Relaxed structures: WMo8

In WMo8, every Mo atom was replaced by Ti, Cu or Ru. Each began in the structure of WMo8, and the atoms and the lattice relaxed within its symmetry.

WMo8 (I4/mmm), relaxed in PBEsol:
{"group": "I4/mmm", "cell": {"a": 9.396, "c": 3.134}, "sites": [["Mo", "8h", 0.1668, 0.1668, 0.5], ["Mo", "8i", 0, 0.3335, 0], ["W", "2a", 0, 0, 0]]}

WCu8 (I4/mmm), unstable to distortion according to a learned potential, relaxed in PBEsol:
{"group": "I4/mmm", "cell": {"a": 9.008, "c": 2.655}, "sites": [["Cu", "8h", 0.1719, 0.1719, 0.5], ["Cu", "8i", 0, 0.333, 0], ["W", "2a", 0, 0, 0]]}

WTi8 (I4/mmm), held on the lattice of WMo8, relaxed in r2SCAN:
{"group": "I4/mmm", "cell": {"a": 9.459, "c": 3.153}, "sites": [["Ti", "8h", 0.1598, 0.1598, 0.5], ["Ti", "8i", 0, 0.3356, 0], ["W", "2a", 0, 0, 0]]}

WTi8 (I4/mmm), held on the lattice of WMo8, relaxed in PBEsol:
{"group": "I4/mmm", "cell": {"a": 9.396, "c": 3.134}, "sites": [["Ti", "8h", 0.1605, 0.1605, 0.5], ["Ti", "8i", 0, 0.3354, 0], ["W", "2a", 0, 0, 0]]}
